Relaxed structures: PtSbTe3

In PtSbTe3, every Te atom was replaced by S or Se. Each began in the structure of PtSbTe3, and the atoms and the lattice relaxed within its symmetry.

PtSbTe3 (R-3m), relaxed in vdW-DF2 (SIESTA):
{"group": "R-3m", "cell": {"a": 4.218, "c": 63.314}, "sites": [["Pt", "6c", 0, 0, 0.4538], ["Sb", "6c", 0, 0, 0.3524], ["Te", "6c", 0, 0, 0.0507], ["Te", "6c", 0, 0, 0.1431], ["Te", "6c", 0, 0, 0.2363]]}

PtSbS3 (C2/m), relaxed in vdW-DF2 (SIESTA):
{"group": "C2/m", "cell": {"a": 6.469, "b": 3.699, "c": 20.367, "beta": 98.47}, "sites": [["Pt", "4i", 0.062, 0.5, 0.6309], ["S", "4i", 0.0071, 0, 0.1701], ["S", "4i", 0.1347, 0, 0.4323], ["S", "4i", 0.241, 0.5, 0.3055], ["Sb", "4i", 0.208, 0.5, 0.9148]]}

PtSbSe3 (C2/m), relaxed in vdW-DF2 (SIESTA):
{"group": "C2/m", "cell": {"a": 6.766, "b": 3.907, "c": 20.777, "beta": 96.17}, "sites": [["Pt", "4i", 0.0443, 0.5, 0.6345], ["Sb", "4i", 0.1412, 0.5, 0.9246], ["Se", "4i", 0.0551, 0, 0.1638], ["Se", "4i", 0.1442, 0, 0.4317], ["Se", "4i", 0.2331, 0, 0.7016]]}

PtSbSe3 (C2/m), held on the lattice of PtSbTe3, relaxed in rev-vdW-DF2 (VASP):
{"group": "C2/m", "cell": {"a": 7.051, "b": 4.068, "c": 19.245, "beta": 96.96}, "sites": [["Pt", "4i", 0.1735, 0.5, 0.6799], ["Sb", "4i", 0.1433, 0.5, 0.948], ["Se", "4i", 0.0102, 0, 0.3805], ["Se", "4i", 0.0226, 0, 0.862], ["Se", "4i", 0.1388, 0.5, 0.2598]]}

PtSbSe3 (C2/m), held on the lattice of PtSbTe3, relaxed in vdW-DF2 (SIESTA):
{"group": "C2/m", "cell": {"a": 7.308, "b": 4.218, "c": 21.216, "beta": 96.54}, "sites": [["Pt", "4i", 0.1879, 0.5, 0.6811], ["Sb", "4i", 0.1378, 0.5, 0.9469], ["Se", "4i", 0.0033, 0, 0.6222], ["Se", "4i", 0.022, 0, 0.8675], ["Se", "4i", 0.1253, 0.5, 0.2605]]}
